K2BiSbS2Se2 (Cm)

K2BiSbS2Se2 was built from KBiSSe (R3m) by rearranging the S and Se atoms into a pattern of space group Cm, then replacing 50% of the Bi by Sb in an ordered pattern.

How was it computed?
PBEsol: plane-wave DFT (GPAW), gave the structure
G0W0@PBEsol: many-body GW (VASP), at the PBEsol geometry

Computing times, on virtual CPUs of a shared Intel Xeon server
Method | k-points | One run
PBEsol (GPAW) | 4×4×4 | 4 min on 6 CPUs
r2SCAN (VASP) | 4×4×4 | not given
TM (VASP) | 4×4×4 | not given
r2SCAN0 (VASP) | 2×2×2 | not given
HSE06 (VASP) | 2×2×2 | not given
G0W0@PBEsol (VASP) | 2×2×2 | not given
One run is the wall time to compute the 16-atom cell from scratch, at fixed geometry with those k-points, plus any analysis of its bands, orbitals and charges, which differs between methods.

The G0W0@PBEsol gap is rough, as its basis and k-mesh aren't fully converged. Spin-orbit coupling is left out of the properties listed below, though the crystal holds Bi and Sb. The formation energy's elemental references include the S8 molecule.

What does the calculation predict?
Property | PBEsol | G0W0@PBEsol
Band gap (eV) | 0.88 | 1.53
Formation energy (eV/atom) | −0.753 | n/a
Volume per atom (Å³) | 27.62 | n/a

In PBEsol the gap is indirect; the valence edge is mainly Se p, S p and Sb s; the conduction edge is mainly Sb p and Bi p. r2SCAN0 typically makes a semiconductor's gap 0.7 eV too wide. The hybrid r2SCAN0 in the program VASP disagrees on the band gap, giving 2.34 eV. The machine-learned potential PET-MAD-S 1.6 disagrees on the volume per atom, giving 29.60 Å³.

What is known of its stability?
At 0 K, the machine-learned potential PET-MAD-S 1.6 finds no imaginary vibration at the zone centre.

Where are the atoms?
The crystal is monoclinic, Cm (No. 8), with a = 14.319 Å, b = 8.250 Å, c = 8.873 Å, β = 122.5°. Its sites are S 4b (0.4869, 0.255, 0.706), 2a (0.2425, 0, 0.713), 2a (0.7743, 0, 0.300); Se 2a (0.7369, 0, 0.723), 2a (0.2630, 0, 0.283), 4b (0.0089, 0.255, 0.287); K 4b (0.2456, 0.247, 0.995), 2a (0.9989, 0, 0.993), 2a (0.5032, 0, 0.990); Sb 2a (0.9917, 0, 0.503), 2a (0.4993, 0, 0.499); Bi 4b (0.2538, 0.246, 0.510).